Computed properties of ZrHfGa4 (P6/mmm)

This crystal was derived from ZrTiB4 (P6/mmm) by replacing Ti by Sc, then replacing B by Ga, then replacing Sc by Hf.

How was it computed?
We optimised the atoms and lattice with plane-wave r2SCAN in our DFT code, keeping the symmetry. For comparison we relaxed it with PBEsol (our DFT code) and the machine-learned potential PET-OMat-S.

Computing times, on virtual CPUs of a shared AMD EPYC server
Method | k-points | One run
r2SCAN (our DFT code) | 11×11×6 | 41 s on 1 CPU
r2SCAN (VASP) | 11×11×6 | not given
PBEsol (our DFT code) | 11×11×6 | 30 s on 1 CPU
r2SCAN-L (VASP) | 11×11×6 | not given
r2SCAN+SOC (our DFT code) | 11×11×6 | 76 s on 2 CPUs
HSE06 (our DFT code) | 9×9×5 | 49 s on 6 CPUs
HSE12 (our DFT code) | 9×9×5 | 63 s on 6 CPUs
PET-OMat-S | n/a | under 1 s on 1 CPU
One run is the wall time to compute the 6-atom cell from scratch, at fixed geometry with those k-points, plus any analysis of its bands, orbitals and charges, which differs between methods.

A machine-learned potential finds that this structure, once disturbed, distorts and gains at least 113 meV per atom. The density of states is a broadened average over interpolated bands, and can be 20% or more from the value at the Fermi level itself.

Where are the atoms?
Hexagonal, P6/mmm (No. 191), with a = 4.081 Å, c = 7.259 Å
Ga 4h (1/3, 2/3, 0.253)
Hf 1b (0, 0, 1/2)
Zr 1a (0, 0, 0)

What is known of its stability?
At 0 K, PBEsol finds no imaginary vibration at the zone centre, though PET-OMat-S finds it unstable, with imaginary vibration at the zone centre (down to 36i cm⁻¹).

What does the calculation predict?
Property | r2SCAN | PBEsol | PET-OMat-S
Formation energy (eV/atom) | −0.477 | −0.465 | −0.367
Volume per atom (Å³) | 17.45 | 17.10 | 17.83
Bulk modulus (GPa) | n/a | 123 | 105
Density of states at E_F (states/eV per atom) | 0.17 | 0.19 | n/a
Shear modulus (GPa) | n/a | 73 | 41
Debye temperature from elasticity (K) | n/a | 369 | 280

It has no band gap in r2SCAN, and the states at the Fermi level are mainly Zr d, Hf d and Ga p. It has none in HSE06 or HSE12 either.